Relaxed structures: RuIrSi4

Films of RuIrSi4 with (11-20) faces were cut to different thicknesses. Each has the bulk's composition, and bare surfaces. The in-plane lattice was held at the bulk's, and all atoms relaxed.

The (11-20) surface of RuIrSi4 (R-3m), 3.8 Å film, relaxed in PBEsol (GPAW):
12
Lattice="7.4226 0.0007 0 -1.9764 6.3317 0 0 0 14.9153" pbc="T T F"
Si 6.025 0.843 6.249
Si -0.579 5.489 6.249
Ru 3.711 0 6.348
Si 4.109 2.312 6.92
Ir -0.988 3.166 6.928
Si 1.337 4.02 6.92
Ir 0 0 7.988
Si 2.325 0.855 7.996
Si 3.121 5.478 7.996
Ru 2.723 3.166 8.568
Si 0.41 2.324 8.666
Si 5.037 4.009 8.666

The (11-20) surface of RuIrSi4 (R-3m), 5.7 Å film, relaxed in PBEsol (GPAW):
18
Lattice="7.4226 0.0007 0 -1.9764 6.3317 0 0 0 16.8306" pbc="T T F"
Ru 3.711 0 6.479
Si 6.024 0.769 6.56
Si 4.109 2.366 6.608
Ir -0.988 3.166 6.574
Si 1.337 3.966 6.608
Si -0.578 5.564 6.56
Ir 0 0 8.415
Si 2.508 0.714 8.415
Si 0.329 2.409 8.415
Ru 2.723 3.166 8.415
Si 5.117 3.923 8.415
Si 2.939 5.619 8.415
Si 4.109 2.366 10.223
Si 1.337 3.966 10.223
Si 6.024 0.769 10.27
Ir -0.988 3.166 10.257
Si -0.578 5.564 10.27
Ru 3.711 0 10.351

The (11-20) surface of RuIrSi4 (R-3m), 7.7 Å film, relaxed in PBEsol (GPAW):
24
Lattice="7.4226 0.0007 0 -1.9764 6.3317 0 0 0 18.746" pbc="T T F"
Si 4.171 2.333 6.309
Si 1.275 4 6.309
Ir -0.988 3.166 6.392
Si 6.037 0.801 6.719
Si -0.59 5.531 6.719
Ru 3.711 0 6.767
Ru 2.723 3.166 8.107
Si 0.326 2.438 8.241
Si 5.12 3.894 8.241
Ir 0 0 8.551
Si 2.45 0.749 8.619
Si 2.997 5.583 8.619
Si 3.985 2.417 10.127
Si 1.461 3.915 10.127
Ir -0.988 3.166 10.195
Si 6.108 0.728 10.505
Si -0.662 5.604 10.505
Ru 3.711 0 10.639
Si 0.398 2.365 12.027
Ru 2.723 3.166 11.979
Si 5.048 3.967 12.027
Ir 0 0 12.354
Si 2.264 0.834 12.437
Si 3.183 5.499 12.437
